Relaxed structures: Sr2AlNbO6

In Sr2AlNbO6, every Sr atom was replaced by Ca, Ba or Pb. Each began in the structure of Sr2AlNbO6, and the atoms and the lattice relaxed within its symmetry.

Ca2AlNbO6 (P4/mmm), held on the lattice of Sr2AlNbO6, relaxed in PBE (VASP):
{"group": "P4/mmm", "cell": {"a": 3.96, "c": 7.867}, "sites": [["Al", "1a", 0, 0, 0], ["Ca", "2h", 0.5, 0.5, 0.2045], ["Nb", "1b", 0, 0, 0.5], ["O", "2e", 0, 0.5, 0.5], ["O", "2f", 0, 0.5, 0], ["O", "2g", 0, 0, 0.2476]]}
